Relaxed structures: TiVO4

In TiVO4, every Ti atom was replaced by Ge, Nb or Hf. Each began in the structure of TiVO4, and the atoms and the lattice relaxed within its symmetry.

HfVO4 (I41md), spin-polarized, relaxed in PBEsol (VASP):
{"group": "I4_1md", "cell": {"a": 6.598, "c": 6.061}, "sites": [["Hf", "4a", 0, 0, 0.2468], ["O", "8b", 0, 0.3, 0.7691], ["O", "8b", 0, 0.3071, 0.2349], ["V", "4a", 0, 0, 0.7451]]}

NbVO4 (I41md), held on the lattice of TiVO4, spin-polarized, relaxed in PBEsol (VASP):
{"group": "I4_1md", "cell": {"a": 6.444, "c": 5.802}, "sites": [["Nb", "4a", 0, 0, 0.2622], ["O", "8b", 0, 0.2928, 0.7527], ["O", "8b", 0, 0.3011, 0.2435], ["V", "4a", 0, 0, 0.7455]]}
